Hexagonal Ba3Cr2TeO9 from first principles

The starting structure is that of Ba3Fe2TeO9 (P63mc), with Fe replaced by Cr.

Method
VASP relaxed the atoms and the lattice in PBE+U, with PBE PAW potentials (O, Cr_pv, Te, Ba_sv_GW), a 520 eV cutoff, Gaussian smearing of 0.05 eV, U = 3.7 eV on Cr d and 5×5×2 k-points along the computed cell's own vectors. r2SCAN was run once at that geometry, with no U, from the same starting spins. Its potential for Cr has the 3p shell in the core. The spins are collinear and spin–orbit coupling is left out, so no moment has an orbital part. An atom's moment is the part within a sphere round it, so the atoms' moments needn't add up to the cell's. In a test, such moments on V to Ni lay typically 0.2 to 0.4 μB from measured ordered moments. In a test, a search of spin orders like the one below ended with antiparallel spins for three in four known antiferromagnets, and with parallel ones for seven in eight ferromagnets.

Computing times, on virtual CPUs of a shared server
Method | k-points | Work | Runs | Total CPU time
PBE+U (VASP) | 5×5×2 | 1 cell of 30 atoms, relaxed | 6 | 12 h
r2SCAN (VASP) | 5×5×2 | 1 cell of 30 atoms, fixed geometry | 1 | 2.1 h
A total includes any relaxation, mostly from another method's geometry, and further runs for band edges, spin states, other properties or references, whose cells and meshes can differ.

The PBE+U formation energy is against the pure elements, each relaxed by the same method but with no U on Cr. It includes the fitted corrections of Wang et al. (2021) that the Materials Project uses: −0.687 eV for each O and −1.999 eV for each Cr. In a test on known compounds, such values lay typically 0.05 eV per atom from measured enthalpies, and over 0.18 in one case of ten. It doesn't show whether the crystal is stable against other compounds.

Results
Net spin moment of the 30-atom cell: PBE+U gives 0.00 μB, r2SCAN gives 0.02 μB
Formation energy: PBE+U gives −2.580 eV/atom
Volume: PBE+U gives 14.00 Å³ per atom

In PBE+U the state given has antiparallel spins that cancel, and a gap at the computed k-points. Its spins started with sizes of 4 μB on Cr. The crystal was first relaxed from a start with parallel spins, and two other patterns of signs were then tried at that geometry. The lower lay 73 meV per atom of Cr below the first state, so it was relaxed in its turn and is the one given. The first had parallel spins, with a net moment of 12.00 μB for this cell. An order that wasn't tried may lie lower. The relaxation kept the symmetry of the atoms and their starting spins. Any distortions of under 0.02 Å were then averaged out.

Structure
The crystal is hexagonal, P63mc (No. 186), with a = 5.809 Å, c = 14.366 Å. These and the sites are of the conventional cell, and the computed one has 30 atoms.

Element | Site | Position | Spin moment in PBE+U (μB) | Spin moment in r2SCAN (μB)
O | 6c | 0.5168, 0.0336, 0.2470 | 0.01 | 0.01
O | 6c | 0.3428, 0.1714, 0.0849 | 0.00 | 0.00
O | 6c | 0.3299, 0.1649, 0.4208 | −0.02 | −0.02
Cr | 2a | 0, 0, 0.4929 | 2.87 | 2.77
Cr | 2b | 2/3, 1/3, 0.3495 | −2.87 | −2.77
Te | 2b | 2/3, 1/3, 0.1576 | −0.01 | −0.01
Ba | 2b | 1/3, 2/3, 0.0800 | 0.00 | 0.00
Ba | 2b | 1/3, 2/3, 0.4047 | 0.00 | 0.00
Ba | 2a | 0, 0, 0.2572 | 0.00 | 0.00